Triclinic NaTaOH3 from first principles

This crystal was modelled from LiNbOH3 (P-1; itself made from LiVOF3 by substitution) by replacing Li by Na, then replacing Nb by Ta.

We optimised the atoms and lattice with plane-wave PBE, keeping the symmetry. For comparison we relaxed it with the machine-learned potential PET-OMat-S.

Computing times, on virtual CPUs of a shared Intel Xeon (Granite Rapids) server
Method | k-points | One run
PBE | 7×7×6 | 97 s on 1 CPU
r2SCAN | 7×7×6 | 3.6 min on 1 CPU
HSE06 | 4×4×3 | 7.3 min on 1 CPU
PET-OMat-S | n/a | under 1 s on 1 CPU
One run is the wall time to compute the 12-atom cell from scratch, at fixed geometry with those k-points, plus any analysis of its bands, orbitals and charges, which differs between methods.

A machine-learned potential finds that this structure, once disturbed, distorts and gains at least 45 meV per atom. The density of states is a broadened average over interpolated bands, and can be 20% or more from the value at the Fermi level itself.

data_NaTaOH3
_symmetry_space_group_name_H-M 'P-1'
_symmetry_Int_Tables_number 2
_cell_length_a 4.865
_cell_length_b 5.117
_cell_length_c 5.854
_cell_angle_alpha 78.87
_cell_angle_beta 88.89
_cell_angle_gamma 81.26
loop_
_atom_site_label
_atom_site_fract_x
_atom_site_fract_y
_atom_site_fract_z
H1 0.7594 0.2164 0.1764
H2 0.3852 0.417 0.3125
H3 0.1213 0.9164 0.3138
Na1 0 0.5 0.5
Na2 0.5 0 0.5
O1 0.2545 0.2625 0.9217
Ta1 0 0 0
Ta2 0.5 0.5 0

Property | Method and value
Formation energy (eV/atom) | PBE gives −0.651
Volume per atom (Å³) | PBE gives 11.78, PET-OMat-S gives 11.71
Bulk modulus (GPa) | PET-OMat-S gives 41
Density of states within 0.4 eV of E_F (states/eV per atom) | PBE gives 0.12

It has no band gap in PBE, and the states at the Fermi level are mainly Ta d.

At 0 K, PET-OMat-S finds it unstable, with imaginary vibration at the zone centre (down to 332i cm⁻¹).